Relaxed structures: PbCdSSe

In PbCdSSe, every Cd atom was replaced by Be, Mg, Zn or Hg. Each began in the structure of PbCdSSe, and the atoms and the lattice relaxed within its symmetry.

PbCdSSe (P63mc), relaxed in rev-vdW-DF2 (VASP):
{"group": "P6_3mc", "cell": {"a": 4.125, "c": 15.53}, "sites": [["Cd", "2b", "1/3", "2/3", 0.4038], ["Pb", "2b", "1/3", "2/3", 0.1794], ["S", "2b", "1/3", "2/3", 0.8406], ["Se", "2b", "1/3", "2/3", 0.5762]]}

PbCdSSe (P63mc), relaxed in LDA (SIESTA):
{"group": "P6_3mc", "cell": {"a": 4.055, "c": 15.228}, "sites": [["Cd", "2b", "1/3", "2/3", 0.4035], ["Pb", "2b", "1/3", "2/3", 0.1815], ["S", "2b", "1/3", "2/3", 0.8392], ["Se", "2b", "1/3", "2/3", 0.5757]]}

PbHgSSe (P63mc), relaxed in LDA (SIESTA):
{"group": "P6_3mc", "cell": {"a": 4.087, "c": 15.151}, "sites": [["Hg", "2b", "1/3", "2/3", 0.4036], ["Pb", "2b", "1/3", "2/3", 0.1827], ["S", "2b", "1/3", "2/3", 0.8369], ["Se", "2b", "1/3", "2/3", 0.5768]]}

PbZnSSe (P63mc), held on the lattice of PbCdSSe, relaxed in rev-vdW-DF2 (VASP):
{"group": "P6_3mc", "cell": {"a": 4.125, "c": 15.531}, "sites": [["Pb", "2b", "1/3", "2/3", 0.1714], ["S", "2b", "1/3", "2/3", 0.8604], ["Se", "2b", "1/3", "2/3", 0.5687], ["Zn", "2b", "1/3", "2/3", 0.3994]]}
